Magnetic moments of Nd2Mn6Fe6P7 (P-6)

The starting structure is that of Er2Fe6Co6P7 (P-6), with Er replaced by Nd, and Co replaced by Mn.

Method
VASP relaxed the atoms and the lattice in PBE, with PBE PAW potentials (P, Mn_pv, Fe_pv, Nd_3), a 520 eV cutoff, Gaussian smearing of 0.1 eV and 3×3×7 k-points along the computed cell's own vectors. The spins are collinear and spin–orbit coupling is left out, so no moment has an orbital part. An atom's moment is the part within a sphere round it, so the atoms' moments needn't add up to the cell's. In a test, such moments on V to Ni lay typically 0.2 to 0.4 μB from measured ordered moments. In a test, a search of spin orders like the one below ended with antiparallel spins for three in four known antiferromagnets, and with parallel ones for seven in eight ferromagnets.

Computing times, on virtual CPUs of a shared Intel Xeon server
Method | k-points | Work | Runs | Total CPU time
PBE (VASP) | 3×3×7 | 1 cell of 21 atoms, relaxed | 5 | 5.3 h
A total includes any relaxation, mostly from another method's geometry, and further runs for band edges, spin states, other properties or references, whose cells and meshes can differ.

The 4f electrons of Nd are frozen in the core, as in Nd³⁺, so no computed moment includes theirs. By Hund's rules the free ion has 3.27 μB, from spin and orbit together, and a crystal's field can lower that. The PBE formation energy is against the pure elements, each relaxed by the same method, and has no fitted corrections. In a test on known compounds, such values lay typically 0.05 eV per atom from measured enthalpies, and over 0.18 in one case of ten. It doesn't show whether the crystal is stable against other compounds.

Structure
The crystal is hexagonal, P-6 (No. 174), with a = 9.186 Å, c = 3.679 Å. These and the sites are of the conventional cell, and the computed one has 21 atoms.

Element | Site | Position | Spin moment in PBE, without the 4f electrons of Nd (μB)
P | 1e | 2/3, 1/3, 0 | 0.01
P | 3k | 0.0645, 0.6094, 1/2 | −0.03
P | 3j | 0.2661, 0.0403, 0 | −0.04
Mn | 3j | 0.2427, 0.2846, 0 | 2.14
Mn | 3j | 0.5164, 0.0618, 0 | −0.51
Fe | 3k | 0.4333, 0.2267, 1/2 | 1.43
Fe | 3k | 0.1037, 0.3765, 1/2 | 0.67
Nd | 1b | 0, 0, 1/2 | −0.06
Nd | 1c | 1/3, 2/3, 0 | −0.05

Results
Net spin moment of the 21-atom cell, without the 4f electrons of Nd: PBE gives 10.71 μB
Formation energy: PBE gives −0.640 eV/atom
Volume: PBE gives 12.80 Å³ per atom

In PBE the state given has antiparallel spins that don't cancel, and no gap or one of under 0.1 eV. Its spins started with sizes of 4 μB on Mn and 3 μB on Fe. The crystal was first relaxed from a start with parallel spins, and two other patterns of signs were then tried at that geometry. The first state is the one given. The nearest other had antiparallel spins that don't cancel, with a net moment of 3.59 μB for this cell, and lay 8 meV per atom of Fe or Mn above it. So small a difference leaves the true order open. The relaxation kept the symmetry of the atoms and their starting spins. Any distortions of under 0.02 Å were then averaged out.